LuInGaAlO6 (Cm)

This crystal was derived from In2GaAlO6 (Cm; itself made from Ga2O3 by substitution) by replacing 50% of the In by Lu in an ordered pattern.

How was it computed?
We optimised the atoms and lattice with plane-wave PBE in VASP, keeping the symmetry. We then ran the hybrid HSE06@PBE (GPAW) on the result. For comparison we relaxed it with the machine-learned potential SevenNet-0.

Computing times, on virtual CPUs of a shared server
Method | k-points | One run
PBE (VASP) | 8×5×8 | not given
r2SCAN (VASP) | 8×5×8 | not given
HSE06@PBE (GPAW) | 5×3×5 | 9.8 min on 8 CPUs
SevenNet-0 | n/a | under 1 s on 1 CPU
One run is the wall time to compute the 10-atom cell from scratch, at fixed geometry with those k-points, plus any analysis of its bands, orbitals and charges, which differs between methods.

PBE (VASP): With the Lu_3 pseudopotential, Lu's bonds to O and F come out up to about 1% shorter than in all-electron runs with the same functional, and volumes up to 4% smaller.

Where are the atoms?
The crystal is monoclinic (Cm). Its primitive cell in extended XYZ format, in Å:
10
Lattice="0 3.2622 0 -1.0497 0 5.9699 6.0323 -1.6311 0.3431" pbc="T T T"
O 5.582 0 2.38
O -0.553 1.631 4.875
O 1.429 0 3.447
O 3.276 1.631 2.433
O 3.109 1.631 5.262
O 1.458 0 0.943
Al 1.449 1.631 2.152
Ga 0.464 0 5.03
Lu 3.681 0 3.897
In 5.019 1.631 1.145

Lu has 7 O at 2.20 to 2.43 Å; Al has 6 O at 1.85 to 2.08 Å; In has 5 O at 2.04 to 2.47 Å.

What does the calculation predict?
Band gap (eV): PBE gives 2.24, HSE06@PBE gives 3.94
Formation energy (eV/atom): PBE gives −2.419, SevenNet-0 gives −2.448
Volume per atom (Å³): PBE gives 11.87, SevenNet-0 gives 11.96
Bulk modulus (GPa): SevenNet-0 gives 108
Harmonic-mean electron mass (m_e): PBE gives 0.290

In PBE the gap is indirect; the valence edge is mainly O p.

What is known of its stability?
At 0 K, SevenNet-0 finds no imaginary vibration in a supercell of 20 atoms.